Relaxed structures: KZrPO5

In KZrPO5, every P atom was replaced by N, As or Sb. Each began in the structure of KZrPO5, and the atoms and the lattice relaxed within its symmetry.

KZrPO5 (C2/c), relaxed in optPBE-vdW (VASP):
{"group": "C2/c", "cell": {"a": 7.072, "b": 9.285, "c": 7.604, "beta": 115.82}, "sites": [["K", "4e", 0, 0.3342, 0.75], ["O", "4e", 0, 0.066, 0.75], ["O", "8f", 0.0805, 0.2165, 0.1283], ["O", "8f", 0.1803, 0.4134, 0.39], ["P", "4e", 0, 0.3136, 0.25], ["Zr", "4a", 0, 0, 0]]}

KZrNO5 (C2/c), unstable to distortion according to a learned potential, relaxed in PBEsol (our DFT code):
{"group": "C2/c", "cell": {"a": 6.777, "b": 8.868, "c": 7.372, "beta": 117.25}, "sites": [["K", "4e", 0, 0.4076, 0.75], ["N", "4e", 0, 0.0598, 0.75], ["O", "4e", 0, 0.3248, 0.25], ["O", "8f", 0.0271, 0.1515, 0.6104], ["O", "8f", 0.1873, 0.0275, 0.3545], ["Zr", "4d", 0.25, 0.25, 0.5]]}

KZrNO5 (C2/c), unstable to distortion according to a learned potential, relaxed in optPBE-vdW (VASP):
{"group": "C2/c", "cell": {"a": 6.875, "b": 9.014, "c": 7.432, "beta": 117.32}, "sites": [["K", "4e", 0, 0.3428, 0.75], ["N", "4e", 0, 0.3099, 0.25], ["O", "4e", 0, 0.0744, 0.75], ["O", "8f", 0.0854, 0.2227, 0.1456], ["O", "8f", 0.1661, 0.4021, 0.3936], ["Zr", "4a", 0, 0, 0]]}

KZrAsO5 (C2/c), relaxed in PBEsol (our DFT code):
{"group": "C2/c", "cell": {"a": 7.171, "b": 9.408, "c": 7.626, "beta": 115.39}, "sites": [["As", "4e", 0, 0.3139, 0.25], ["K", "4e", 0, 0.3295, 0.75], ["O", "4e", 0, 0.0624, 0.75], ["O", "8f", 0.0883, 0.2114, 0.1172], ["O", "8f", 0.1892, 0.423, 0.403], ["Zr", "4a", 0, 0, 0]]}

KZrAsO5 (C2/c), relaxed in optPBE-vdW (VASP):
{"group": "C2/c", "cell": {"a": 7.234, "b": 9.552, "c": 7.684, "beta": 115.07}, "sites": [["As", "4e", 0, 0.314, 0.25], ["K", "4e", 0, 0.3302, 0.75], ["O", "4e", 0, 0.0619, 0.75], ["O", "8f", 0.0903, 0.2111, 0.117], ["O", "8f", 0.1883, 0.423, 0.4062], ["Zr", "4a", 0, 0, 0]]}

KZrSbO5 (C2/c), relaxed in PBEsol (our DFT code):
{"group": "C2/c", "cell": {"a": 7.335, "b": 9.723, "c": 7.765, "beta": 114.5}, "sites": [["K", "4e", 0, 0.3236, 0.75], ["O", "4e", 0, 0.0553, 0.75], ["O", "8f", 0.0963, 0.2042, 0.1032], ["O", "8f", 0.1986, 0.4299, 0.4172], ["Sb", "4e", 0, 0.312, 0.25], ["Zr", "4a", 0, 0, 0]]}

KZrSbO5 (C2/c), relaxed in optPBE-vdW (VASP):
{"group": "C2/c", "cell": {"a": 7.378, "b": 9.867, "c": 7.82, "beta": 113.94}, "sites": [["K", "4e", 0, 0.3251, 0.75], ["O", "4e", 0, 0.0555, 0.75], ["O", "8f", 0.0971, 0.2039, 0.1032], ["O", "8f", 0.197, 0.4304, 0.4203], ["Sb", "4e", 0, 0.3131, 0.25], ["Zr", "4a", 0, 0, 0]]}

KZrSbO5 (C2/c), held on the lattice of KZrPO5, relaxed in r2SCAN (our DFT code):
{"group": "C2/c", "cell": {"a": 7.025, "b": 9.203, "c": 7.553, "beta": 115.89}, "sites": [["K", "4e", 0, 0.3345, 0.75], ["O", "4e", 0, 0.0658, 0.75], ["O", "8f", 0.1152, 0.2073, 0.1089], ["O", "8f", 0.1955, 0.426, 0.4448], ["Sb", "4e", 0, 0.3089, 0.25], ["Zr", "4a", 0, 0, 0]]}

KZrSbO5 (C2/c), held on the lattice of KZrPO5, relaxed in PBEsol (our DFT code):
{"group": "C2/c", "cell": {"a": 7.023, "b": 9.17, "c": 7.556, "beta": 115.93}, "sites": [["K", "4e", 0, 0.3345, 0.75], ["O", "4e", 0, 0.0651, 0.75], ["O", "8f", 0.1166, 0.2076, 0.1068], ["O", "8f", 0.1965, 0.426, 0.4459], ["Sb", "4e", 0, 0.3074, 0.25], ["Zr", "4a", 0, 0, 0]]}

KZrSbO5 (C2/c), held on the lattice of KZrPO5, relaxed in optPBE-vdW (VASP):
{"group": "C2/c", "cell": {"a": 7.073, "b": 9.285, "c": 7.604, "beta": 115.82}, "sites": [["K", "4e", 0, 0.3349, 0.75], ["O", "4e", 0, 0.0655, 0.75], ["O", "8f", 0.1158, 0.2074, 0.1065], ["O", "8f", 0.1957, 0.4273, 0.4487], ["Sb", "4e", 0, 0.3093, 0.25], ["Zr", "4a", 0, 0, 0]]}
